Computed properties of RuVNi2Si8 (P4/mmm)

This crystal was modelled from RuCoNi2Si8 (P4/mmm; itself made from NiSi2 by substitution) by replacing Co by V.

How was it computed?
The geometry is from PBE (VASP, 500 eV cutoff) under symmetry constraints. Values from the machine-learned potential PET-OMat-S follow a separate relaxation.

Computing times, on virtual CPUs of a shared server
Method | k-points | One run
PBE (VASP) | 6×6×6 | 2.5 min on 4 CPUs
PET-OMat-S | n/a | under 1 s on 1 CPU
One run is the wall time to compute the 12-atom cell from scratch, at fixed geometry with those k-points, plus any analysis of its bands, orbitals and charges, which differs between methods.

The cell's proportions changed by 30% as it relaxed. A machine-learned potential finds that this structure, once disturbed, distorts and gains at least 31 meV per atom. The density of states is a broadened average over interpolated bands, and can be 20% or more from the value at the Fermi level itself. The spins were started parallel, and another order may lie lower.

Where are the atoms?
The crystal is tetragonal (P4/mmm). Its primitive cell in extended XYZ format, in Å:
12
Lattice="5.1367 0 0 0 5.1367 0 0 0 6.4808" pbc="T T T"
Si 3.861 3.861 4.996
Si 1.276 1.276 1.485
Si 1.276 1.276 4.996
Si 3.861 3.861 1.485
Si 1.276 3.861 1.485
Si 3.861 1.276 4.996
Si 3.861 1.276 1.485
Si 1.276 3.861 4.996
V 0 0 3.24
Ni 0 2.568 0
Ni 2.568 0 0
Ru 2.568 2.568 3.24

What does the calculation predict?
Property | PBE | PET-OMat-S
Formation energy (eV/atom) | −0.245 | −0.242
Spin moment per atom (μB) | 0.14 | n/a
Volume per atom (Å³) | 14.25 | 14.16
Bulk modulus (GPa) | n/a | 146
Density of states within 0.4 eV of E_F (states/eV per atom) | 0.44 | n/a

It has no band gap in PBE.

What is known of its stability?
At 0 K, PET-OMat-S finds it unstable, with imaginary vibration at the zone centre (down to 104i cm⁻¹).